Relaxed structures: Fe2Mn

In Fe2Mn, every Fe atom was replaced by Ni or Ru. Each began in the structure of Fe2Mn, and the atoms and the lattice relaxed within its symmetry.

Fe2Mn (P-3m1), spin-polarized, relaxed in LDA (our DFT code):
{"group": "P-3m1", "cell": {"a": 3.892, "c": 2.349}, "sites": [["Fe", "2d", "1/3", "2/3", 0.343], ["Mn", "1a", 0, 0, 0]]}

Fe2Mn (P-3m1), spin-polarized, relaxed in r2SCAN (our DFT code) (doubtful):
{"group": "P-3m1", "cell": {"a": 4.182, "c": 2.547}, "sites": [["Fe", "2d", "1/3", "2/3", 0.3976], ["Mn", "1a", 0, 0, 0]]}

Fe2Mn (P-3m1), spin-polarized, relaxed in TM (VASP):
{"group": "P-3m1", "cell": {"a": 3.96, "c": 2.409}, "sites": [["Fe", "2d", "1/3", "2/3", 0.3346], ["Mn", "1a", 0, 0, 0]]}

Ni2Mn (P-3m1), spin-polarized, not the ground state, unstable to distortion according to a learned potential, relaxed in PBEsol (VASP):
{"group": "P-3m1", "cell": {"a": 3.932, "c": 2.438}, "sites": [["Mn", "1a", 0, 0, 0], ["Ni", "2d", "1/3", "2/3", 0.3091]]}

Ni2Mn (P-3m1), spin-polarized, not the ground state, unstable to distortion according to a learned potential, relaxed in LDA (our DFT code):
{"group": "P-3m1", "cell": {"a": 3.88, "c": 2.379}, "sites": [["Mn", "1a", 0, 0, 0], ["Ni", "2d", "1/3", "2/3", 0.3134]]}

Ni2Mn (P-3m1), spin-polarized, not the ground state, unstable to distortion according to a learned potential, relaxed in r2SCAN (our DFT code) (doubtful):
{"group": "P-3m1", "cell": {"a": 3.993, "c": 2.537}, "sites": [["Mn", "1a", 0, 0, 0], ["Ni", "2d", "1/3", "2/3", 0.3157]]}

Ni2Mn (P-3m1), spin-polarized, not the ground state, unstable to distortion according to a learned potential, relaxed in TM (VASP) (doubtful):
{"group": "P-3m1", "cell": {"a": 3.954, "c": 2.491}, "sites": [["Mn", "1a", 0, 0, 0], ["Ni", "2d", "1/3", "2/3", 0.3092]]}

Ru2Mn (P-3m1), spin-polarized, not the ground state, unstable to distortion according to a learned potential, relaxed in LDA (our DFT code) (doubtful):
{"group": "P-3m1", "cell": {"a": 4.111, "c": 2.59}, "sites": [["Mn", "1a", 0, 0, 0], ["Ru", "2d", "1/3", "2/3", 0.2543]]}

Ru2Mn (P-3m1), spin-polarized, not the ground state, unstable to distortion according to a learned potential, relaxed in TM (VASP):
{"group": "P-3m1", "cell": {"a": 4.178, "c": 2.64}, "sites": [["Mn", "1a", 0, 0, 0], ["Ru", "2d", "1/3", "2/3", 0.2697]]}

Ru2Mn (P-3m1), held on the lattice of Fe2Mn, spin-polarized, relaxed in PBEsol (VASP):
{"group": "P-3m1", "cell": {"a": 3.941, "c": 2.381}, "sites": [["Mn", "1a", 0, 0, 0], ["Ru", "2d", "1/3", "2/3", 0.2597]]}

Ru2Mn (P-3m1), held on the lattice of Fe2Mn, spin-polarized, relaxed in LDA (our DFT code):
{"group": "P-3m1", "cell": {"a": 3.892, "c": 2.35}, "sites": [["Mn", "1a", 0, 0, 0], ["Ru", "2d", "1/3", "2/3", 0.2588]]}

Ru2Mn (P-3m1), held on the lattice of Fe2Mn, spin-polarized, relaxed in r2SCAN (our DFT code) (doubtful):
{"group": "P-3m1", "cell": {"a": 3.998, "c": 2.426}, "sites": [["Mn", "1a", 0, 0, 0], ["Ru", "2d", "1/3", "2/3", 0.2728]]}

Ru2Mn (P-3m1), held on the lattice of Fe2Mn, spin-polarized, relaxed in TM (VASP):
{"group": "P-3m1", "cell": {"a": 3.96, "c": 2.409}, "sites": [["Mn", "1a", 0, 0, 0], ["Ru", "2d", "1/3", "2/3", 0.2627]]}
